Crystal record: Ta2VW3 (P4/mmm)

Ta2VW3 was modelled from Ta2VMo3 (P4/mmm) by replacing Mo by W.

Method
We optimised the atoms and lattice with plane-wave PBEsol, keeping the symmetry. For comparison we relaxed it with the hybrid HSE06, the machine-learned potential PET-OMat-S and r2SCAN.

Computing times, on virtual CPUs of a shared AMD EPYC server
Method | k-points | One run
PBEsol | 13×13×4 | 57 s on 1 CPU
r2SCAN | 13×13×4 | 36 s on 1 CPU
HSE06 | 11×11×3 | 34 s on 4 CPUs
PET-OMat-S | n/a | 1.1 s on 1 CPU
One run is the wall time to compute the 6-atom cell from scratch, at fixed geometry with those k-points, plus any analysis of its bands, orbitals and charges, which differs between methods.

HSE06 tends to make a metal's bands too wide and its moments too large, so a GGA is often nearer to measurement. The density of states is a broadened average over interpolated bands, and can be 20% or more from the value at the Fermi level itself.

Properties
Property | PBEsol | HSE06 | PET-OMat-S | r2SCAN
Formation energy (eV/atom) | −0.067 | −0.065 | −0.060 | −0.064
Volume per atom (Å³) | 15.77 | 15.96 | 16.31 | 16.04
Bulk modulus (GPa) | 262 | n/a | 238 | 256
Density of states at E_F (states/eV per atom) | 0.78 | 0.64 | n/a | 0.79
Shear modulus (GPa) | 73 | n/a | 61 | 56
Debye temperature from elasticity (K) | 278 | n/a | 257 | 245
Highest phonon at Γ (cm⁻¹) | 300 | 310 | 289 | 301

It has no band gap in PBEsol. It has none in HSE06 either.

Stability
At 0 K, PBEsol finds no imaginary vibration at the zone centre, though HSE06 finds it unstable against strain.

Structure
The crystal is tetragonal (P4/mmm). Its primitive cell in POSCAR format:
Ta2VW3
1.0
3.1609 0 0
0 3.1609 0
0 0 9.4714
V W Ta
1 3 2
Direct
0 0 0
0.5 0.5 0.5
0.5 0.5 0.1567
0.5 0.5 0.8433
0 0 0.3294
0 0 0.6706